Magnetic moments of AgAuNi2O4 (P63/mmc)

The starting structure is that of AgCoO2 (P63/mmc), with Co replaced by Ni, and the Ag on one of its sites replaced by Au.

Method
VASP relaxed the atoms and the lattice in PBE+U, with PBE PAW potentials (O, Ni_pv, Ag, Au), a 520 eV cutoff, Gaussian smearing of 0.05 eV, U = 6.2 eV on Ni d and 9×9×1 k-points along the computed cell's own vectors. r2SCAN was run once at that geometry, with no U, from the same starting spins. The spins are collinear and spin–orbit coupling is left out, so no moment has an orbital part. An atom's moment is the part within a sphere round it, so the atoms' moments needn't add up to the cell's. In a test, such moments on V to Ni lay typically 0.2 to 0.4 μB from measured ordered moments. In a test, a search of spin orders like the one below ended with antiparallel spins for three in four known antiferromagnets, and with parallel ones for seven in eight ferromagnets.

Computing times, on virtual CPUs of a shared Intel Xeon server
Method | k-points | Work | Runs | Total CPU time
PBE+U (VASP) | 9×9×1 | 1 cell of 16 atoms, relaxed | 8 | 4 h
r2SCAN (VASP) | 9×9×1 | 1 cell of 16 atoms, fixed geometry | 1 | 20 min
A total includes any relaxation, mostly from another method's geometry, and further runs for band edges, spin states, other properties or references, whose cells and meshes can differ.

In a metal, r2SCAN tends to overstate moments. The PBE+U formation energy is against the pure elements, each relaxed by the same method but with no U on Ni. It includes the fitted corrections of Wang et al. (2021) that the Materials Project uses: −0.687 eV for each O and −2.541 eV for each Ni. In a test on known compounds, such values lay typically 0.05 eV per atom from measured enthalpies, and over 0.18 in one case of ten. It doesn't show whether the crystal is stable against other compounds.

Structure
The crystal is hexagonal, P63/mmc (No. 194), with a = 3.018 Å, c = 24.349 Å. These and the sites are of the conventional cell, and the computed one has 16 atoms.

Element | Site | Position | Spin moment in PBE+U (μB) | Spin moment in r2SCAN (μB)
O | 4e | 0, 0, 0.0822 | −0.12 | −0.03
O | 4f | 2/3, 1/3, 0.1662 | −0.15 | −0.02
Ni | 4f | 1/3, 2/3, 0.1248 | 1.57 | 1.17
Ag | 2d | 2/3, 1/3, 1/4 | −0.14 | −0.06
Au | 2a | 0, 0, 0 | −0.16 | −0.19

Results
Property | Method and value
Net spin moment of the 16-atom cell | PBE+U gives 4.45 μB, r2SCAN gives 4.02 μB
Formation energy | PBE+U gives −0.840 eV/atom
Volume | PBE+U gives 12.00 Å³ per atom

In PBE+U the state given has parallel spins, and no gap or one of under 0.1 eV. Its spins started with sizes of 1 μB on Ni. The crystal was first relaxed from a start with parallel spins, and one other pattern of signs was then tried at that geometry. The first state is the one given. The other had antiparallel spins that cancel, and lay 26 meV per atom of Ni above it. An order that wasn't tried may lie lower. The relaxation kept the symmetry of the atoms and their starting spins. Any distortions of under 0.02 Å were then averaged out.